Relaxed structures: RbCd4As3

One point defect at a time was put into RbCd4As3: Cd-on-As antisite (8-fold site); Cd vacancy (3-fold site). The perfect cell has 32 atoms. Its lattice was held, and the atoms relaxed.

A neutral Cd-on-As antisite (8-fold site) in RbCd4As3 (R-3m), 32-atom cell, relaxed in PBEsol:
{"group": "R-3m", "cell": {"a": 8.937, "c": 36.685}, "sites": [["As", "6c", 0, 0, 0.2306], ["As", "9e", 0, 0.5, 0], ["As", "18h", 0.0009, 0.5004, 0.2323], ["Cd", "3a", 0, 0, 0], ["Cd", "6c", 0, 0, 0.0863], ["Cd", "6c", 0, 0, 0.3029], ["Cd", "18h", 0.001, 0.5005, 0.3047], ["Cd", "18h", 0.0015, 0.5008, 0.916], ["Rb", "3b", 0, 0, 0.5], ["Rb", "9d", 0, 0.5, 0.5]]}

A neutral Cd vacancy (3-fold site) in RbCd4As3 (R-3m), 32-atom cell, relaxed in PBEsol:
{"group": "R3m", "cell": {"a": 8.937, "c": 36.685}, "sites": [["As", "3a", 0, 0, 0.2694], ["As", "3a", 0, 0, 0.4934], ["As", "3a", 0, 0, 0.7324], ["As", "9b", 0.0027, 0.5013, 0.5018], ["As", "9b", 0.0103, 0.5052, 0.2679], ["As", "9b", 0.1669, 0.3338, 0.0634], ["Cd", "3a", 0, 0, 0.1983], ["Cd", "3a", 0, 0, 0.4165], ["Cd", "3a", 0, 0, 0.8048], ["Cd", "9b", 0.0072, 0.5036, 0.5861], ["Cd", "9b", 0.0218, 0.5109, 0.8023], ["Cd", "9b", 0.0337, 0.5168, 0.1981], ["Cd", "9b", 0.167, 0.334, 0.748], ["Rb", "3a", 0, 0, 0.9986], ["Rb", "9b", 0.1688, 0.3377, 0.3326]]}
